Relaxed structures: InAl3N4

Films of InAl3N4 with (11-20) faces were cut to different thicknesses. Each has the bulk's composition, and bare surfaces. Indices refer to the conventional cell of the ordered crystal (P3m1). The in-plane lattice was held at the bulk's, and all atoms relaxed.

The (11-20) surface of InAl3N4 (P3m1), 4.8 Å film, relaxed in PBEsol (VASP):
24
Lattice="10.4612 0 0 0 5.5547 0 0 0 16.207" pbc="T T F"
N 8.739 0.817 6.264
In 7.775 2.641 6.42
N 5.711 2.783 6.545
N 3.23 0.942 6.581
N 0.749 2.779 6.581
Al 0.018 1.123 6.696
Al 5.007 1.121 6.741
Al 2.527 2.61 6.735
N 0.68 0.008 8.104
N 5.731 0.005 8.104
In 7.927 0.006 8.104
N 8.692 3.616 8.104
Al 0.123 3.721 8.104
N 3.237 3.732 8.104
Al 5.168 3.729 8.104
Al 2.612 5.546 8.104
Al 0.018 1.123 9.511
Al 5.007 1.121 9.466
Al 2.527 2.61 9.472
N 3.23 0.942 9.626
N 0.749 2.779 9.626
N 5.711 2.783 9.662
In 7.775 2.641 9.787
N 8.739 0.817 9.943

The (11-20) surface of InAl3N4 (P3m1), 6.4 Å film, relaxed in PBEsol (VASP):
32
Lattice="10.4612 0 0 0 5.5547 0 0 0 17.8105" pbc="T T F"
N 8.752 0.821 6.2
In 7.792 2.643 6.389
N 3.235 0.96 6.62
N 0.748 2.754 6.625
N 5.736 2.766 6.58
Al 0.002 1.115 6.75
Al 4.999 1.133 6.824
Al 2.514 2.602 6.818
In 7.87 0.008 7.965
N 8.685 3.637 8.038
N 0.682 0.007 8.106
N 5.702 0.002 8.119
Al 0.104 3.731 8.056
N 3.222 3.728 8.126
Al 5.144 3.735 8.055
Al 2.601 5.54 8.063
N 3.222 0.951 9.685
N 0.682 2.784 9.705
Al 2.601 2.763 9.747
N 5.702 2.779 9.691
N 8.685 0.859 9.773
Al 0.104 0.954 9.754
Al 5.144 0.957 9.756
In 7.87 2.785 9.845
Al 4.999 3.911 10.987
Al 2.514 5.379 10.993
Al 0.002 3.892 11.061
N 3.235 3.737 11.19
N 0.748 5.531 11.186
N 5.736 5.543 11.231
In 7.792 5.42 11.422
N 8.752 3.598 11.61

The (11-20) surface of InAl3N4 (P3m1), 8.0 Å film, relaxed in PBEsol (VASP):
40
Lattice="10.4612 0 0 0 5.5547 0 0 0 19.414" pbc="T T F"
N 8.768 0.821 6.156
In 7.791 2.637 6.33
N 3.233 0.957 6.646
N 0.755 2.756 6.633
N 5.74 2.761 6.601
Al 0.009 1.116 6.742
Al 4.997 1.128 6.832
Al 2.517 2.603 6.826
In 7.879 0.013 7.924
N 8.689 3.644 7.967
N 0.679 0.003 8.118
Al 0.108 3.722 8.082
N 3.22 3.736 8.141
Al 5.136 3.724 8.094
Al 2.596 5.547 8.107
N 5.706 5.546 8.131
N 3.179 0.926 9.707
Al 5.105 0.935 9.707
N 8.684 0.874 9.707
Al 0.108 0.952 9.707
N 0.683 2.81 9.707
Al 2.606 2.782 9.707
N 5.642 2.785 9.707
In 7.82 2.794 9.707
N 0.679 0.003 11.296
Al 0.108 3.722 11.332
N 3.22 3.736 11.273
Al 5.136 3.724 11.32
Al 2.596 5.547 11.307
N 5.706 5.546 11.283
N 8.689 3.644 11.447
In 7.879 0.013 11.49
Al 4.997 1.128 12.582
Al 2.517 2.603 12.588
Al 0.009 1.116 12.672
N 3.233 0.957 12.768
N 0.755 2.756 12.781
N 5.74 2.761 12.813
In 7.791 2.637 13.084
N 8.768 0.821 13.258
